ScTiInC (P-6m2)

ScTiInC was derived from ScNbInC (P-6m2; itself made from Hf2InC by substitution) by replacing Nb by Ti.

Method
PBEsol: plane-wave DFT (GPAW), gave the structure
PET-OMat-S: machine-learned potential, relaxed for itself

Computing times, on virtual CPUs of a shared server
Method | k-points | One run
PBEsol (GPAW) | 14×14×3 | 3.6 min on 2 CPUs
r2SCAN (VASP) | 14×14×3 | not given
PET-OMat-S | n/a | under 1 s on 1 CPU
One run is the wall time to compute the 8-atom cell from scratch, at fixed geometry with those k-points, plus any analysis of its bands, orbitals and charges, which differs between methods.

The density of states is a broadened average over interpolated bands, and can be 20% or more from the value at the Fermi level itself. The formation energy's elemental references include diamond-cubic C.

Structure
The crystal is hexagonal (P-6m2). Its primitive cell in JSON:
{"lattice_angstrom": [[3.1909, 0.0, 0.0], [-1.5955, 2.7634, 0.0], [0.0, 0.0, 14.5967]], "species": ["C", "C", "Sc", "Sc", "Ti", "Ti", "In", "In"], "fractional": [[0.0, 0.0, 0.2652], [0.0, 0.0, 0.7348], [0.3333, 0.6667, 0.825], [0.3333, 0.6667, 0.175], [0.6667, 0.3333, 0.3359], [0.6667, 0.3333, 0.6641], [0.6667, 0.3333, 0.0], [0.3333, 0.6667, 0.5]]}

Properties
Property | Method and value
Formation energy (eV/atom) | PBEsol gives −0.662, PET-OMat-S gives −0.633
Volume per atom (Å³) | PBEsol gives 16.09, PET-OMat-S gives 16.81
Bulk modulus (GPa) | PET-OMat-S gives 97
Density of states at E_F (states/eV per atom) | PBEsol gives 0.61

It has no band gap in PBEsol, and the states at the Fermi level are mainly Ti d and Sc d.

Stability
At 0 K, PET-OMat-S finds no imaginary vibration in a supercell of 32 atoms.